Relaxed structures: PtNi3Si4

Biaxial strain was applied to PtNi3Si4 in the (001) plane. Positive strain is tensile. Indices refer to the conventional cell of the ordered crystal (Pm). The atoms and the rest of the lattice relaxed, so that the only stress is the imposed one.

PtNi3Si4 (Pm), relaxed in PBEsol (Quantum ESPRESSO):
{"group": "Pm", "cell": {"a": 5.218, "b": 3.406, "c": 5.67, "beta": 90.24}, "sites": [["Ni", "1a", 0.0121, 0, 0.8109], ["Ni", "1a", 0.5053, 0, 0.6945], ["Ni", "1b", 0.9945, 0.5, 0.1844], ["Pt", "1b", 0.4947, 0.5, 0.3137], ["Si", "1a", 0.1638, 0, 0.424], ["Si", "1a", 0.689, 0, 0.0691], ["Si", "1b", 0.3136, 0.5, 0.9047], ["Si", "1b", 0.827, 0.5, 0.5988]]}

PtNi3Si4 (Pm), -0.5% biaxial strain in the (001) plane, relaxed in PBEsol (Quantum ESPRESSO):
{"group": "Pm", "cell": {"a": 5.192, "b": 3.389, "c": 5.698, "beta": 90.25}, "sites": [["Ni", "1a", 0.0122, 0, 0.8107], ["Ni", "1a", 0.5057, 0, 0.6945], ["Ni", "1b", 0.9944, 0.5, 0.1845], ["Pt", "1b", 0.4946, 0.5, 0.3133], ["Si", "1a", 0.1635, 0, 0.4251], ["Si", "1a", 0.6891, 0, 0.0681], ["Si", "1b", 0.3138, 0.5, 0.9055], ["Si", "1b", 0.8267, 0.5, 0.5983]]}

PtNi3Si4 (Pm), -1% biaxial strain in the (001) plane, relaxed in PBEsol (Quantum ESPRESSO):
{"group": "Pm", "cell": {"a": 5.166, "b": 3.372, "c": 5.729, "beta": 90.26}, "sites": [["Ni", "1a", 0.0124, 0, 0.8104], ["Ni", "1a", 0.5059, 0, 0.6945], ["Ni", "1b", 0.9945, 0.5, 0.1846], ["Pt", "1b", 0.4947, 0.5, 0.3129], ["Si", "1a", 0.1631, 0, 0.4262], ["Si", "1a", 0.6892, 0, 0.0671], ["Si", "1b", 0.314, 0.5, 0.9065], ["Si", "1b", 0.8262, 0.5, 0.5977]]}

PtNi3Si4 (Pm), -1.5% biaxial strain in the (001) plane, relaxed in PBEsol (Quantum ESPRESSO):
{"group": "Pm", "cell": {"a": 5.14, "b": 3.355, "c": 5.758, "beta": 90.27}, "sites": [["Ni", "1a", 0.0125, 0, 0.8101], ["Ni", "1a", 0.5061, 0, 0.6945], ["Ni", "1b", 0.9946, 0.5, 0.1849], ["Pt", "1b", 0.4948, 0.5, 0.3125], ["Si", "1a", 0.1628, 0, 0.4273], ["Si", "1a", 0.6894, 0, 0.0661], ["Si", "1b", 0.3141, 0.5, 0.9074], ["Si", "1b", 0.8258, 0.5, 0.5972]]}

PtNi3Si4 (Pm), -1.5% biaxial strain in the (001) plane, other dimensions held, relaxed in PBEsol (Quantum ESPRESSO):
{"group": "Pm", "cell": {"a": 5.14, "b": 3.355, "c": 5.67, "beta": 90.23}, "sites": [["Ni", "1a", 0.0136, 0, 0.8118], ["Ni", "1a", 0.5067, 0, 0.6934], ["Ni", "1b", 0.9936, 0.5, 0.1837], ["Pt", "1b", 0.4938, 0.5, 0.3139], ["Si", "1a", 0.1614, 0, 0.4255], ["Si", "1a", 0.6884, 0, 0.0672], ["Si", "1b", 0.3151, 0.5, 0.9056], ["Si", "1b", 0.8273, 0.5, 0.599]]}
